Relaxed structures: NaNO3

Shear strain was applied to NaNO3 between [1-100] and [0001]. The strain is the decrease of the right angle between them, in hundredths of a radian. Indices refer to the conventional cell of the ordered crystal (R32). Only the atoms relaxed in the strained cells.

NaNO3 (R32), relaxed in PBE (VASP):
{"group": "R32", "cell": {"a": 5.122, "c": 8.894}, "sites": [["N", "3b", 0, 0, 0.5], ["Na", "3a", 0, 0, 0], ["O", "9e", 0, 0.2476, 0.5]]}

NaNO3 (R32), +2.25% shear strain between [1-100] and [0001], relaxed in PBE (VASP):
{"group": "C2", "cell": {"a": 6.685, "b": 5.122, "c": 4.14, "beta": 108.18}, "sites": [["N", "2b", 0, 0.4998, 0.5], ["Na", "2a", 0, 0.0006, 0], ["O", "2b", 0, 0.7474, 0.5], ["O", "4c", 0.1247, 0.3761, 0.7466]]}

NaNO3 (R32), +4.5% shear strain between [1-100] and [0001], relaxed in PBE (VASP):
{"group": "C2", "cell": {"a": 6.745, "b": 5.122, "c": 4.093, "beta": 107.8}, "sites": [["N", "2b", 0, 0.4996, 0.5], ["Na", "2a", 0, 0.0015, 0], ["O", "2b", 0, 0.7472, 0.5], ["O", "4c", 0.1256, 0.3759, 0.7455]]}

NaNO3 (R32), +6.75% shear strain between [1-100] and [0001], relaxed in PBE (VASP):
{"group": "C2", "cell": {"a": 6.805, "b": 5.122, "c": 4.046, "beta": 107.44}, "sites": [["N", "2b", 0, 0.4993, 0.5], ["Na", "2a", 0, 0.0026, 0], ["O", "2b", 0, 0.7469, 0.5], ["O", "4c", 0.1263, 0.3756, 0.7444]]}
